Relaxed structures: MgZnO2

In MgZnO2, one Mg atom in 9 was replaced by Li or Bi. All runs used one cell of 36 atoms, in which the atoms and the lattice relaxed.

Li substituting for Mg in MgZnO2 (P3m1), 1 in 9, spin-polarized, relaxed in PBE (VASP):
{"group": "R3m", "cell": {"a": 9.86, "c": 15.649}, "sites": [["Li", "3a", 0, 0, 0.0542], ["Mg", "3a", 0, 0, 0.3869], ["Mg", "3a", 0, 0, 0.7199], ["Mg", "18c", 0.0001, 0.3313, 0.0542], ["O", "3a", 0, 0, 0.1851], ["O", "3a", 0, 0, 0.5159], ["O", "3a", 0, 0, 0.8477], ["O", "9b", 0.2207, 0.4414, 0.6846], ["O", "9b", 0.2217, 0.4435, 0.3516], ["O", "9b", 0.222, 0.111, 0.3514], ["O", "18c", 0.0007, 0.3338, 0.5162], ["Zn", "9b", 0.2192, 0.1096, 0.8936], ["Zn", "9b", 0.2205, 0.1102, 0.2225], ["Zn", "9b", 0.2219, 0.4439, 0.2241]]}

Bi substituting for Mg in MgZnO2 (P3m1), 1 in 9, relaxed in PBE (VASP):
{"group": "R3m", "cell": {"a": 10.044, "c": 15.822}, "sites": [["Bi", "3a", 0, 0, 0.0577], ["Mg", "3a", 0, 0, 0.3865], ["Mg", "3a", 0, 0, 0.7205], ["Mg", "18c", 0.0067, 0.3336, 0.3885], ["O", "3a", 0, 0, 0.2018], ["O", "3a", 0, 0, 0.5147], ["O", "3a", 0, 0, 0.8505], ["O", "9b", 0.2101, 0.4202, 0.6798], ["O", "9b", 0.2206, 0.4413, 0.0218], ["O", "9b", 0.2208, 0.1104, 0.6847], ["O", "18c", 0.0003, 0.3312, 0.1818], ["Zn", "9b", 0.2174, 0.4348, 0.8952], ["Zn", "9b", 0.2199, 0.4399, 0.5502], ["Zn", "9b", 0.2207, 0.1103, 0.5558]]}
